Magnetic moments of Gd2ZnPtO6 (P21/c)

The starting structure is Materials Project mp-1212755.

Method
VASP relaxed the atoms and the lattice in PBE+U, with PBE PAW potentials (O, Zn, Gd, Pt), a 520 eV cutoff, Gaussian smearing of 0.05 eV, U = 6 eV on Gd f and 5×4×3 k-points along the computed cell's own vectors. The spins are collinear and spin–orbit coupling is left out, so no moment has an orbital part. An atom's moment is the part within a sphere round it, so the atoms' moments needn't add up to the cell's. In a test, a search of spin orders like the one below ended with antiparallel spins for three in four known antiferromagnets, and with parallel ones for seven in eight ferromagnets.

Computing times, on virtual CPUs of a shared Intel Xeon server
Method | k-points | Work | Runs | Total CPU time
PBE+U (VASP) | 5×4×3 | 1 cell of 20 atoms, relaxed | 4 | 4.8 h
A total includes any relaxation, mostly from another method's geometry, and further runs for band edges, spin states, other properties or references, whose cells and meshes can differ.

The PBE+U formation energy is against the pure elements, each relaxed by the same method. It includes the fitted corrections of Wang et al. (2021) that the Materials Project uses: −0.687 eV for each O. In a test on known compounds, such values lay typically 0.05 eV per atom from measured enthalpies, and over 0.18 in one case of ten. It doesn't show whether the crystal is stable against other compounds.

Structure
The crystal is monoclinic, P21/c (No. 14), with a = 5.428 Å, b = 5.816 Å, c = 9.464 Å, β = 124.7°. These and the sites are of the conventional cell, and the computed one has 20 atoms.

Element | Site | Position | Spin moment in PBE+U (μB)
O | 4e | 0.3663, 0.0447, 0.2465 | −0.02
O | 4e | 0.1208, 0.2000, 0.4393 | −0.02
O | 4e | 0.7494, 0.1904, 0.0575 | −0.02
Zn | 2d | 1/2, 0, 1/2 | 0.00
Gd | 4e | 0.2283, 0.4254, 0.2508 | 6.84
Pt | 2a | 0, 0, 0 | 0.00

Results
Property | Method and value
Net spin moment of the 20-atom cell | PBE+U gives 28.00 μB
Formation energy | PBE+U gives −2.602 eV/atom
Volume | PBE+U gives 12.28 Å³ per atom

In PBE+U the state given has parallel spins, and a gap at the computed k-points. Its spins started with sizes of 7 μB on Gd. The crystal was first relaxed from a start with parallel spins, and two other patterns of signs were then tried at that geometry. The first state is the one given. The nearest other had antiparallel spins that cancel, and lay within 1 meV per atom of Gd of it, above or below. So small a difference leaves the true order open. The relaxation kept the symmetry of the atoms and their starting spins. Any distortions of under 0.02 Å were then averaged out.